Relaxed structures: Ga2AlAs3

In Ga2AlAs3, a fraction x of the As atoms was replaced by P. Every composition used one cell of 6 atoms with 3 of these sites, and the atoms and the lattice relaxed.

Ga2AlAs3 (F222), unstable to distortion according to a learned potential, relaxed in r2SCAN (VASP):
{"group": "F222", "cell": {"a": 2.903, "b": 7.146, "c": 21.53}, "sites": [["Al", "4c", 0.25, 0.25, 0.25], ["As", "4a", 0, 0, 0], ["As", "8g", 0, 0, 0.3298], ["Ga", "8h", 0.25, 0.25, 0.5829]]}
